Relaxed structures: TiAgZn6

In TiAgZn6, every Ti atom was replaced by V, Hf or Ta. Each began in the structure of TiAgZn6, and the atoms and the lattice relaxed within its symmetry.

TiAgZn6 (P4/mmm), relaxed in PBEsol (GPAW):
{"group": "P4/mmm", "cell": {"a": 4.054, "c": 7.021}, "sites": [["Ag", "1b", 0, 0, 0.5], ["Ti", "1a", 0, 0, 0], ["Zn", "1c", 0.5, 0.5, 0], ["Zn", "1d", 0.5, 0.5, 0.5], ["Zn", "4i", 0, 0.5, 0.2493]]}

TiAgZn6 (P4/mmm), relaxed in BEEF-vdW (VASP):
{"group": "P4/mmm", "cell": {"a": 4.163, "c": 7.255}, "sites": [["Ag", "1b", 0, 0, 0.5], ["Ti", "1a", 0, 0, 0], ["Zn", "1c", 0.5, 0.5, 0], ["Zn", "1d", 0.5, 0.5, 0.5], ["Zn", "4i", 0, 0.5, 0.2456]]}

VAgZn6 (P4/mmm), relaxed in PBEsol (GPAW):
{"group": "P4/mmm", "cell": {"a": 3.971, "c": 7.103}, "sites": [["Ag", "1b", 0, 0, 0.5], ["V", "1a", 0, 0, 0], ["Zn", "1c", 0.5, 0.5, 0], ["Zn", "1d", 0.5, 0.5, 0.5], ["Zn", "4i", 0, 0.5, 0.2424]]}

VAgZn6 (P4/mmm), relaxed in BEEF-vdW (VASP):
{"group": "P4/mmm", "cell": {"a": 4.076, "c": 7.335}, "sites": [["Ag", "1b", 0, 0, 0.5], ["V", "1a", 0, 0, 0], ["Zn", "1c", 0.5, 0.5, 0], ["Zn", "1d", 0.5, 0.5, 0.5], ["Zn", "4i", 0, 0.5, 0.2391]]}

HfAgZn6 (P4/mmm), relaxed in PBEsol (GPAW):
{"group": "P4/mmm", "cell": {"a": 4.128, "c": 7.087}, "sites": [["Ag", "1b", 0, 0, 0.5], ["Hf", "1a", 0, 0, 0], ["Zn", "1c", 0.5, 0.5, 0], ["Zn", "1d", 0.5, 0.5, 0.5], ["Zn", "4i", 0, 0.5, 0.2594]]}

HfAgZn6 (P4/mmm), relaxed in BEEF-vdW (VASP):
{"group": "P4/mmm", "cell": {"a": 4.232, "c": 7.319}, "sites": [["Ag", "1b", 0, 0, 0.5], ["Hf", "1a", 0, 0, 0], ["Zn", "1c", 0.5, 0.5, 0], ["Zn", "1d", 0.5, 0.5, 0.5], ["Zn", "4i", 0, 0.5, 0.2555]]}

TaAgZn6 (P4/mmm), relaxed in PBEsol (GPAW):
{"group": "P4/mmm", "cell": {"a": 4.035, "c": 7.166}, "sites": [["Ag", "1b", 0, 0, 0.5], ["Ta", "1a", 0, 0, 0], ["Zn", "1c", 0.5, 0.5, 0], ["Zn", "1d", 0.5, 0.5, 0.5], ["Zn", "4i", 0, 0.5, 0.2516]]}

TaAgZn6 (P4/mmm), relaxed in BEEF-vdW (VASP):
{"group": "P4/mmm", "cell": {"a": 4.126, "c": 7.433}, "sites": [["Ag", "1b", 0, 0, 0.5], ["Ta", "1a", 0, 0, 0], ["Zn", "1c", 0.5, 0.5, 0], ["Zn", "1d", 0.5, 0.5, 0.5], ["Zn", "4i", 0, 0.5, 0.2475]]}
